Computed properties of FeRh2Al3 (P4/mmm)

The starting structure is a calculated one from the Alexandria database (agm005791749).

Method
PBEsol: plane-wave DFT (our DFT code), gave the structure
HSE06: hybrid DFT (our DFT code), at the PBEsol geometry
SevenNet-0: machine-learned potential, relaxed for itself
r2SCAN: meta-GGA DFT (VASP), at the PBEsol geometry

Computing times, on virtual CPUs of a shared AMD EPYC server
Method | k-points | One run
PBEsol (our DFT code) | 13×13×4 | 24 s on 1 CPU
r2SCAN (VASP) | 13×13×4 | not given
v2-sregTM (VASP) | 13×13×4 | not given
HSE06 (our DFT code) | 12×12×4 | 36 s on 4 CPUs
HISS (our DFT code) | 12×12×4 | 42 s on 4 CPUs
SevenNet-0 | n/a | under 1 s on 1 CPU
PBEsol+DMFT (w2dynamics) | 12×12×4 | not given
One run is the wall time to compute the 6-atom cell from scratch, at fixed geometry with those k-points, plus any analysis of its bands, orbitals and charges, which differs between methods. DMFT's k-points and times are for primitive cells, which can have fewer atoms, and one run covers its bands and all the iterations of its loop.

The properties listed below are for a state with no moment on Fe. HSE06 tends to make a metal's bands too wide and its moments too large, so a GGA is often nearer to measurement. The density of states is a broadened average over interpolated bands, and can be 20% or more from the value at the Fermi level itself.

Structure
The crystal is tetragonal (P4/mmm). Its primitive cell in fractional coordinates:
a, b, c = 2.924, 2.924, 8.803 Å; α, β, γ = 90°, 90°, 90°
Al 0.5 0.5 0.5
Al 0.5 0.5 0.1528
Al 0.5 0.5 0.8472
Fe 0 0 0
Rh 0 0 0.3299
Rh 0 0 0.6701

Properties
Property | Method and value
Formation energy (eV/atom) | PBEsol gives −0.861, SevenNet-0 gives −0.881
Volume per atom (Å³) | PBEsol gives 12.54, SevenNet-0 gives 13.04
Bulk modulus (GPa) | PBEsol gives 207, SevenNet-0 gives 156
Density of states at E_F (states/eV per atom) | PBEsol gives 0.56, HSE06 gives 0.19, r2SCAN gives 0.36
Shear modulus (GPa) | PBEsol gives 123, SevenNet-0 gives 48
Debye temperature from elasticity (K) | PBEsol gives 573, SevenNet-0 gives 365
Highest phonon at Γ (cm⁻¹) | PBEsol gives 396, SevenNet-0 gives 372

It has no band gap in PBEsol, and the states at the Fermi level are mainly Fe d. It has none in HSE06 or HISS either. Dynamical mean-field theory (PBEsol+DMFT in w2dynamics; U = 6.6 eV and J = 0.82 eV on Fe d; U = 4.5 eV and J = 0.67 eV on Rh d) describes the paramagnet at 600 K. Such results depend on U and J. The paramagnet is a Fermi liquid. It has a mass enhancement of 1.4 and no large unscreened d moment.

Stability
At 0 K, PBEsol finds no imaginary vibration at the zone centre.